Relaxed structures: CuZrP2

In CuZrP2, every Zr atom was replaced by Ti or Hf. Each began in the structure of CuZrP2, and the atoms and the lattice relaxed within its symmetry.

CuZrP2 (P4/nmm), relaxed in vdW-DF-cx (VASP):
{"group": "P4/nmm", "origin": 2, "cell": {"a": 3.587, "c": 9.218}, "sites": [["Cu", "2a", 0.25, 0.75, 0], ["P", "2b", 0.25, 0.75, 0.5], ["P", "2c", 0.25, 0.25, 0.1746], ["Zr", "2c", 0.25, 0.25, 0.7192]]}

CuZrP2 (P4/nmm), relaxed in MS2 (GPAW):
{"group": "P4/nmm", "origin": 2, "cell": {"a": 3.595, "c": 9.245}, "sites": [["Cu", "2a", 0.25, 0.75, 0], ["P", "2b", 0.25, 0.75, 0.5], ["P", "2c", 0.25, 0.25, 0.1744], ["Zr", "2c", 0.25, 0.25, 0.7186]]}

CuZrP2 (P4/nmm), relaxed in LDA (SIESTA):
{"group": "P4/nmm", "origin": 2, "cell": {"a": 3.551, "c": 9.149}, "sites": [["Cu", "2a", 0.25, 0.75, 0], ["P", "2b", 0.25, 0.75, 0.5], ["P", "2c", 0.25, 0.25, 0.1743], ["Zr", "2c", 0.25, 0.25, 0.7197]]}

CuTiP2 (P4/nmm), relaxed in PBEsol (our DFT code):
{"group": "P4/nmm", "origin": 2, "cell": {"a": 3.456, "c": 8.823}, "sites": [["Cu", "2a", 0.25, 0.75, 0], ["P", "2b", 0.25, 0.75, 0.5], ["P", "2c", 0.25, 0.25, 0.1859], ["Ti", "2c", 0.25, 0.25, 0.7117]]}

CuTiP2 (P4/nmm), relaxed in vdW-DF-cx (VASP):
{"group": "P4/nmm", "origin": 2, "cell": {"a": 3.472, "c": 8.879}, "sites": [["Cu", "2a", 0.25, 0.75, 0], ["P", "2b", 0.25, 0.75, 0.5], ["P", "2c", 0.25, 0.25, 0.1865], ["Ti", "2c", 0.25, 0.25, 0.7114]]}

CuTiP2 (P4/nmm), relaxed in MS-B86bl (VASP):
{"group": "P4/nmm", "origin": 2, "cell": {"a": 3.479, "c": 8.944}, "sites": [["Cu", "2a", 0.25, 0.75, 0], ["P", "2b", 0.25, 0.75, 0.5], ["P", "2c", 0.25, 0.25, 0.185], ["Ti", "2c", 0.25, 0.25, 0.7109]]}

CuTiP2 (P4/nmm), relaxed in MS2 (GPAW):
{"group": "P4/nmm", "origin": 2, "cell": {"a": 3.478, "c": 8.938}, "sites": [["Cu", "2a", 0.25, 0.75, 0], ["P", "2b", 0.25, 0.75, 0.5], ["P", "2c", 0.25, 0.25, 0.1859], ["Ti", "2c", 0.25, 0.25, 0.7106]]}

CuTiP2 (P4/nmm), relaxed in LDA (SIESTA):
{"group": "P4/nmm", "origin": 2, "cell": {"a": 3.436, "c": 8.785}, "sites": [["Cu", "2a", 0.25, 0.75, 0], ["P", "2b", 0.25, 0.75, 0.5], ["P", "2c", 0.25, 0.25, 0.1869], ["Ti", "2c", 0.25, 0.25, 0.7125]]}

CuHfP2 (P4/nmm), relaxed in vdW-DF-cx (VASP):
{"group": "P4/nmm", "origin": 2, "cell": {"a": 3.567, "c": 9.161}, "sites": [["Cu", "2a", 0.25, 0.75, 0], ["Hf", "2c", 0.25, 0.25, 0.7172], ["P", "2b", 0.25, 0.75, 0.5], ["P", "2c", 0.25, 0.25, 0.1782]]}

CuHfP2 (P4/nmm), relaxed in MS-B86bl (VASP):
{"group": "P4/nmm", "origin": 2, "cell": {"a": 3.572, "c": 9.183}, "sites": [["Cu", "2a", 0.25, 0.75, 0], ["Hf", "2c", 0.25, 0.25, 0.7162], ["P", "2b", 0.25, 0.75, 0.5], ["P", "2c", 0.25, 0.25, 0.1775]]}

CuHfP2 (P4/nmm), relaxed in MS2 (GPAW):
{"group": "P4/nmm", "origin": 2, "cell": {"a": 3.571, "c": 9.183}, "sites": [["Cu", "2a", 0.25, 0.75, 0], ["Hf", "2c", 0.25, 0.25, 0.7162], ["P", "2b", 0.25, 0.75, 0.5], ["P", "2c", 0.25, 0.25, 0.1785]]}

CuHfP2 (P4/nmm), relaxed in LDA (SIESTA):
{"group": "P4/nmm", "origin": 2, "cell": {"a": 3.527, "c": 9.064}, "sites": [["Cu", "2a", 0.25, 0.75, 0], ["Hf", "2c", 0.25, 0.25, 0.718], ["P", "2b", 0.25, 0.75, 0.5], ["P", "2c", 0.25, 0.25, 0.1782]]}

CuTiP2 (P4/nmm), held on the lattice of CuZrP2, relaxed in r2SCAN (our DFT code):
{"group": "P4/nmm", "origin": 2, "cell": {"a": 3.597, "c": 9.319}, "sites": [["Cu", "2a", 0.25, 0.75, 0], ["P", "2b", 0.25, 0.75, 0.5], ["P", "2c", 0.25, 0.25, 0.1799], ["Ti", "2c", 0.25, 0.25, 0.7043]]}

CuTiP2 (P4/nmm), held on the lattice of CuZrP2, relaxed in PBEsol (our DFT code):
{"group": "P4/nmm", "origin": 2, "cell": {"a": 3.569, "c": 9.182}, "sites": [["Cu", "2a", 0.25, 0.75, 0], ["P", "2b", 0.25, 0.75, 0.5], ["P", "2c", 0.25, 0.25, 0.1823], ["Ti", "2c", 0.25, 0.25, 0.7078]]}

CuTiP2 (P4/nmm), held on the lattice of CuZrP2, relaxed in vdW-DF-cx (VASP):
{"group": "P4/nmm", "origin": 2, "cell": {"a": 3.587, "c": 9.218}, "sites": [["Cu", "2a", 0.25, 0.75, 0], ["P", "2b", 0.25, 0.75, 0.5], ["P", "2c", 0.25, 0.25, 0.1834], ["Ti", "2c", 0.25, 0.25, 0.7076]]}

CuTiP2 (P4/nmm), held on the lattice of CuZrP2, relaxed in MS-B86bl (VASP):
{"group": "P4/nmm", "origin": 2, "cell": {"a": 3.601, "c": 9.253}, "sites": [["Cu", "2a", 0.25, 0.75, 0], ["P", "2b", 0.25, 0.75, 0.5], ["P", "2c", 0.25, 0.25, 0.1817], ["Ti", "2c", 0.25, 0.25, 0.7067]]}

CuTiP2 (P4/nmm), held on the lattice of CuZrP2, relaxed in MS2 (GPAW):
{"group": "P4/nmm", "origin": 2, "cell": {"a": 3.595, "c": 9.245}, "sites": [["Cu", "2a", 0.25, 0.75, 0], ["P", "2b", 0.25, 0.75, 0.5], ["P", "2c", 0.25, 0.25, 0.1831], ["Ti", "2c", 0.25, 0.25, 0.7062]]}

CuTiP2 (P4/nmm), held on the lattice of CuZrP2, relaxed in LDA (SIESTA):
{"group": "P4/nmm", "origin": 2, "cell": {"a": 3.551, "c": 9.149}, "sites": [["Cu", "2a", 0.25, 0.75, 0], ["P", "2b", 0.25, 0.75, 0.5], ["P", "2c", 0.25, 0.25, 0.1833], ["Ti", "2c", 0.25, 0.25, 0.709]]}
